Relaxed structures: HfZrN

In HfZrN, every Zr atom was replaced by Ti or Ta. Each began in the structure of HfZrN, and the atoms and the lattice relaxed within its symmetry.

HfZrN (P3m1), relaxed in TM (VASP):
{"group": "P3m1", "cell": {"a": 3.241, "c": 5.199}, "sites": [["Hf", "1b", "1/3", "2/3", 0.9988], ["N", "1a", 0, 0, 0.2343], ["Zr", "1c", "2/3", "1/3", 0.4866]]}

HfZrN (P3m1), relaxed in MS2 (GPAW):
{"group": "P3m1", "cell": {"a": 3.238, "c": 5.197}, "sites": [["Hf", "1b", "1/3", "2/3", 0.9969], ["N", "1a", 0, 0, 0.2364], ["Zr", "1c", "2/3", "1/3", 0.4864]]}

HfZrN (P3m1), relaxed in HSE06 (our DFT code):
{"group": "P3m1", "cell": {"a": 3.258, "c": 5.197}, "sites": [["Hf", "1b", "1/3", "2/3", 0.9998], ["N", "1a", 0, 0, 0.2365], ["Zr", "1c", "2/3", "1/3", 0.4834]]}

HfTiN (P3m1), relaxed in MS2 (GPAW):
{"group": "P3m1", "cell": {"a": 3.109, "c": 4.968}, "sites": [["Hf", "1b", "1/3", "2/3", 0.9864], ["N", "1a", 0, 0, 0.2529], ["Ti", "1c", "2/3", "1/3", 0.4804]]}

HfTaN (P3m1), relaxed in PBEsol (our DFT code):
{"group": "P3m1", "cell": {"a": 3.129, "c": 4.977}, "sites": [["Hf", "1b", "1/3", "2/3", 0.9852], ["N", "1a", 0, 0, 0.2442], ["Ta", "1c", "2/3", "1/3", 0.4903]]}

HfTaN (P3m1), relaxed in TM (VASP):
{"group": "P3m1", "cell": {"a": 3.134, "c": 4.997}, "sites": [["Hf", "1b", "1/3", "2/3", 0.9848], ["N", "1a", 0, 0, 0.2425], ["Ta", "1c", "2/3", "1/3", 0.4924]]}

HfTaN (P3m1), relaxed in MS2 (GPAW):
{"group": "P3m1", "cell": {"a": 3.129, "c": 4.992}, "sites": [["Hf", "1b", "1/3", "2/3", 0.9831], ["N", "1a", 0, 0, 0.2438], ["Ta", "1c", "2/3", "1/3", 0.4927]]}

HfTaN (P3m1), relaxed in HSE06 (our DFT code):
{"group": "P3m1", "cell": {"a": 3.135, "c": 5.012}, "sites": [["Hf", "1b", "1/3", "2/3", 0.983], ["N", "1a", 0, 0, 0.2439], ["Ta", "1c", "2/3", "1/3", 0.4928]]}

HfTaN (P3m1), held on the lattice of HfZrN, relaxed in r2SCAN (our DFT code):
{"group": "P3m1", "cell": {"a": 3.258, "c": 5.211}, "sites": [["Hf", "1b", "1/3", "2/3", 0.9891], ["N", "1a", 0, 0, 0.2431], ["Ta", "1c", "2/3", "1/3", 0.4875]]}

HfTaN (P3m1), held on the lattice of HfZrN, relaxed in PBEsol (our DFT code):
{"group": "P3m1", "cell": {"a": 3.231, "c": 5.174}, "sites": [["Hf", "1b", "1/3", "2/3", 0.9904], ["N", "1a", 0, 0, 0.2445], ["Ta", "1c", "2/3", "1/3", 0.4848]]}

HfTaN (P3m1), held on the lattice of HfZrN, relaxed in MS2 (GPAW):
{"group": "P3m1", "cell": {"a": 3.238, "c": 5.197}, "sites": [["Hf", "1b", "1/3", "2/3", 0.989], ["N", "1a", 0, 0, 0.2435], ["Ta", "1c", "2/3", "1/3", 0.4872]]}

HfTaN (P3m1), held on the lattice of HfZrN, relaxed in HSE06 (our DFT code):
{"group": "P3m1", "cell": {"a": 3.257, "c": 5.197}, "sites": [["Hf", "1b", "1/3", "2/3", 0.9892], ["N", "1a", 0, 0, 0.2431], ["Ta", "1c", "2/3", "1/3", 0.4873]]}
